Relaxed structures: Sb2Se2Te

Sheets with different numbers of (0001) layers were taken from layered Sb2Se2Te, stacked as in the bulk. Each sheet stands free in vacuum, and its atoms and in-plane lattice relaxed.

A sheet of Sb2Se2Te (R3m), 2 layers, relaxed in PBE+D3(BJ) (Quantum ESPRESSO):
10
Lattice="4.0972 0 0 -2.0486 3.5482 0 0 0 29.4792" pbc="T T F"
Se 0 2.366 6.468
Sb 2.049 1.183 7.978
Se 0 0 9.815
Sb 0 2.366 11.636
Te 2.049 1.183 13.432
Se 0 0 16.043
Sb 0 2.366 17.574
Se 2.049 1.183 19.401
Sb 0 0 21.224
Te 0 2.366 23.014

A sheet of Sb2Se2Te (R3m), 3 layers, relaxed in PBE+D3(BJ) (Quantum ESPRESSO):
15
Lattice="4.1007 0 0 -2.0504 3.5513 0 0 0 39.0129" pbc="T T F"
Se 0 2.368 6.457
Sb 2.05 1.184 7.967
Se 0 0 9.802
Sb 0 2.368 11.625
Te 2.05 1.184 13.419
Se 0 0 16.022
Sb 0 2.368 17.551
Se 2.05 1.184 19.37
Sb 0 0 21.198
Te 0 2.368 22.988
Se 2.05 1.184 25.592
Sb 0 0 27.124
Se 0 2.368 28.944
Sb 2.05 1.184 30.768
Te 0 0 32.555
